Computed properties of Ga4AlN3As2 (Imm2)

Ga4AlN3As2 was built from Ga4AlP3As2 (Imm2; itself made from GaP by substitution) by replacing P by N.

Our DFT code relaxed the cell in r2SCAN, with our DFT code's soft PAW datasets, plane waves to 500 eV, Gaussian smearing of 0.1 eV. A copy was also relaxed with PBEsol (our DFT code).

Computing times, on virtual CPUs of a shared AMD EPYC server
Method | k-points | One run
r2SCAN (our DFT code) | 7×7×7 | 2.1 min on 1 CPU
r2SCAN (VASP) | 7×7×7 | not given
PBEsol (our DFT code) | 7×7×7 | 1.8 min on 1 CPU
r2SCAN+D4 (VASP) | 7×7×7 | not given
HSE06 (our DFT code) | 7×7×7 | 4.5 min on 8 CPUs
One run is the wall time to compute the 10-atom cell from scratch, at fixed geometry with those k-points, plus any analysis of its bands, orbitals and charges, which differs between methods.

The hardness isn't simulated, but is estimated as 0.151 times the shear modulus, by Teter's empirical rule. In tests on known covalent crystals, that was typically within 20% of the measured hardness, and at times 50% off. It leaves out the hardening of real samples by alloying, dopants and other defects. The density of states is a broadened average over interpolated bands, and can be 20% or more from the value at the Fermi level itself.

The crystal is orthorhombic, Imm2 (No. 44), with a = 3.467 Å, b = 17.981 Å, c = 4.770 Å. Its sites are Al 2a (0, 0, 0.025); N 2b (1/2, 0, 0.246), 4d (0, 0.0803, 0.758); Ga 4d (0, 0.4184, 0.031), 4d (0, 0.1774, 0.939); As 4d (0, 0.3053, 0.762).

Property | r2SCAN | PBEsol
Formation energy (eV/atom) | −0.489 | −0.413
Volume per atom (Å³) | 14.87 | 14.72
Bulk modulus (GPa) | n/a | 113
Vickers hardness estimate (GPa) | n/a | 9.2
Density of states at E_F (states/eV per atom) | 0.05 | 0.06
Shear modulus (GPa) | n/a | 61
Debye temperature from elasticity (K) | n/a | 446

It has no band gap in r2SCAN, and the states at the Fermi level are mainly As p and Ga p. It has none in HSE06 either. Local-orbital LDA in the program SIESTA disagrees on the formation energy, giving −0.659 eV/atom.

At 0 K, PBEsol finds no imaginary vibration at the zone centre.